Relaxed structures: BaMg2O3

Hydrostatic pressure was applied to BaMg2O3. The atoms and the lattice relaxed at each pressure.

BaMg2O3 (Immm), relaxed in r2SCAN (VASP):
{"group": "Immm", "cell": {"a": 3.594, "b": 4.165, "c": 10.559}, "sites": [["Ba", "2a", 0, 0, 0], ["Mg", "4i", 0, 0, 0.3087], ["O", "2c", 0, 0, 0.5], ["O", "4j", 0, 0.5, 0.2832]]}

BaMg2O3 (Immm), relaxed in rMS-RPBEl (VASP):
{"group": "Immm", "cell": {"a": 3.619, "b": 4.222, "c": 10.734}, "sites": [["Ba", "2a", 0, 0, 0], ["Mg", "4i", 0, 0, 0.3091], ["O", "2c", 0, 0, 0.5], ["O", "4j", 0, 0.5, 0.2849]]}

BaMg2O3 (Immm), relaxed in WC (SIESTA):
{"group": "Immm", "cell": {"a": 3.564, "b": 4.207, "c": 10.698}, "sites": [["Ba", "2a", 0, 0, 0], ["Mg", "4i", 0, 0, 0.3096], ["O", "2c", 0, 0, 0.5], ["O", "4j", 0, 0.5, 0.2883]]}

BaMg2O3 (Immm), at 2 GPa, relaxed in r2SCAN (VASP):
{"group": "Immm", "cell": {"a": 3.576, "b": 4.144, "c": 10.492}, "sites": [["Ba", "2a", 0, 0, 0], ["Mg", "4i", 0, 0, 0.3087], ["O", "2c", 0, 0, 0.5], ["O", "4j", 0, 0.5, 0.2833]]}

BaMg2O3 (Immm), at 2 GPa, relaxed in PBEsol (Quantum ESPRESSO):
{"group": "Immm", "cell": {"a": 3.54, "b": 4.158, "c": 10.527}, "sites": [["Ba", "2a", 0, 0, 0], ["Mg", "4i", 0, 0, 0.3093], ["O", "2c", 0, 0, 0.5], ["O", "4j", 0, 0.5, 0.2866]]}

BaMg2O3 (Immm), at 2 GPa, relaxed in rMS-RPBEl (VASP):
{"group": "Immm", "cell": {"a": 3.594, "b": 4.201, "c": 10.66}, "sites": [["Ba", "2a", 0, 0, 0], ["Mg", "4i", 0, 0, 0.3092], ["O", "2c", 0, 0, 0.5], ["O", "4j", 0, 0.5, 0.2853]]}

BaMg2O3 (Immm), at 2 GPa, relaxed in WC (SIESTA):
{"group": "Immm", "cell": {"a": 3.541, "b": 4.187, "c": 10.631}, "sites": [["Ba", "2a", 0, 0, 0], ["Mg", "4i", 0, 0, 0.3097], ["O", "2c", 0, 0, 0.5], ["O", "4j", 0, 0.5, 0.2886]]}

BaMg2O3 (Immm), at 4 GPa, relaxed in r2SCAN (VASP):
{"group": "Immm", "cell": {"a": 3.558, "b": 4.126, "c": 10.432}, "sites": [["Ba", "2a", 0, 0, 0], ["Mg", "4i", 0, 0, 0.3087], ["O", "2c", 0, 0, 0.5], ["O", "4j", 0, 0.5, 0.2836]]}

BaMg2O3 (Immm), at 4 GPa, relaxed in PBEsol (Quantum ESPRESSO):
{"group": "Immm", "cell": {"a": 3.521, "b": 4.139, "c": 10.465}, "sites": [["Ba", "2a", 0, 0, 0], ["Mg", "4i", 0, 0, 0.3093], ["O", "2c", 0, 0, 0.5], ["O", "4j", 0, 0.5, 0.2869]]}

BaMg2O3 (Immm), at 4 GPa, relaxed in rMS-RPBEl (VASP):
{"group": "Immm", "cell": {"a": 3.572, "b": 4.181, "c": 10.593}, "sites": [["Ba", "2a", 0, 0, 0], ["Mg", "4i", 0, 0, 0.3092], ["O", "2c", 0, 0, 0.5], ["O", "4j", 0, 0.5, 0.2857]]}

BaMg2O3 (Immm), at 4 GPa, relaxed in WC (SIESTA):
{"group": "Immm", "cell": {"a": 3.52, "b": 4.168, "c": 10.565}, "sites": [["Ba", "2a", 0, 0, 0], ["Mg", "4i", 0, 0, 0.3097], ["O", "2c", 0, 0, 0.5], ["O", "4j", 0, 0.5, 0.2888]]}

BaMg2O3 (Immm), at 8 GPa, relaxed in r2SCAN (VASP):
{"group": "Immm", "cell": {"a": 3.526, "b": 4.092, "c": 10.322}, "sites": [["Ba", "2a", 0, 0, 0], ["Mg", "4i", 0, 0, 0.3087], ["O", "2c", 0, 0, 0.5], ["O", "4j", 0, 0.5, 0.2839]]}

BaMg2O3 (Immm), at 8 GPa, relaxed in PBEsol (Quantum ESPRESSO):
{"group": "Immm", "cell": {"a": 3.487, "b": 4.104, "c": 10.354}, "sites": [["Ba", "2a", 0, 0, 0], ["Mg", "4i", 0, 0, 0.3093], ["O", "2c", 0, 0, 0.5], ["O", "4j", 0, 0.5, 0.2872]]}

BaMg2O3 (Immm), at 8 GPa, relaxed in rMS-RPBEl (VASP):
{"group": "Immm", "cell": {"a": 3.533, "b": 4.144, "c": 10.473}, "sites": [["Ba", "2a", 0, 0, 0], ["Mg", "4i", 0, 0, 0.3092], ["O", "2c", 0, 0, 0.5], ["O", "4j", 0, 0.5, 0.2863]]}

BaMg2O3 (Immm), at 8 GPa, relaxed in WC (SIESTA):
{"group": "Immm", "cell": {"a": 3.486, "b": 4.132, "c": 10.452}, "sites": [["Ba", "2a", 0, 0, 0], ["Mg", "4i", 0, 0, 0.3097], ["O", "2c", 0, 0, 0.5], ["O", "4j", 0, 0.5, 0.2891]]}
